Relaxed structures: HfZr2N3

Films of HfZr2N3 with (010) faces were cut to different thicknesses. Each has the bulk's composition, and bare surfaces. The in-plane lattice was held at the bulk's, and all atoms relaxed.

The (010) surface of HfZr2N3 (Immm), 4.5 Å film, relaxed in PBEsol:
12
Lattice="9.6296 0 0 0 3.2066 0 0 0 15.2666" pbc="T T F"
N 1.559 1.603 6.454
N 4.815 1.603 6.502
N 8.071 1.603 6.454
Hf 0 0 6.595
Zr 3.196 0 6.575
Zr 6.434 0 6.575
Zr 1.619 1.603 8.692
Hf 4.815 1.603 8.672
Zr 8.011 1.603 8.692
N 0 0 8.764
N 3.256 0 8.813
N 6.374 0 8.813

The (010) surface of HfZr2N3 (Immm), 6.8 Å film, relaxed in PBEsol:
18
Lattice="9.6296 0 0 0 3.2066 0 0 0 17.5332" pbc="T T F"
N 1.558 1.603 6.405
N 8.072 1.603 6.405
N 4.815 1.603 6.452
Hf 0 0 6.646
Zr 3.196 0 6.625
Zr 6.433 0 6.625
N 0 0 8.767
N 3.258 0 8.767
N 6.372 0 8.767
Zr 1.633 1.603 8.767
Hf 4.815 1.603 8.767
Zr 7.996 1.603 8.767
Hf 0 0 10.887
Zr 3.196 0 10.909
Zr 6.433 0 10.909
N 1.558 1.603 11.128
N 4.815 1.603 11.081
N 8.072 1.603 11.128

The (010) surface of HfZr2N3 (Immm), 9.1 Å film, relaxed in PBEsol:
24
Lattice="9.6296 0 0 0 3.2066 0 0 0 19.7999" pbc="T T F"
N 1.561 1.603 6.449
N 8.069 1.603 6.449
N 4.815 1.603 6.481
Hf 0 0 6.636
Zr 3.204 0 6.601
Zr 6.426 0 6.601
N 0 0 8.744
N 3.256 0 8.727
N 6.373 0 8.727
Zr 1.619 1.603 8.802
Hf 4.815 1.603 8.793
Zr 8.011 1.603 8.802
Hf 0 0 11.007
Zr 3.196 0 10.998
Zr 6.434 0 10.998
N 1.559 1.603 11.073
N 4.815 1.603 11.056
N 8.071 1.603 11.073
Zr 1.611 1.603 13.199
Hf 4.815 1.603 13.164
Zr 8.018 1.603 13.199
N 0 0 13.318
N 3.254 0 13.351
N 6.376 0 13.351
